Relaxed structures: Ti4BNS2

In Ti4BNS2, every Ti atom was replaced by Zr, Sn or Hf. Each began in the structure of Ti4BNS2, and the atoms and the lattice relaxed within its symmetry.

Hf4BNS2 (P-3m1), held on the lattice of Ti4BNS2, relaxed in PBEsol (VASP) (doubtful: the result may have an error that comes from the set-up or the analysis):
{"group": "P-3m1", "cell": {"a": 3.194, "c": 11.116}, "sites": [["B", "1a", 0, 0, 0], ["Hf", "2d", "1/3", "2/3", 0.1093], ["Hf", "2d", "1/3", "2/3", 0.4007], ["N", "1b", 0, 0, 0.5], ["S", "2d", "1/3", "2/3", 0.7453]]}
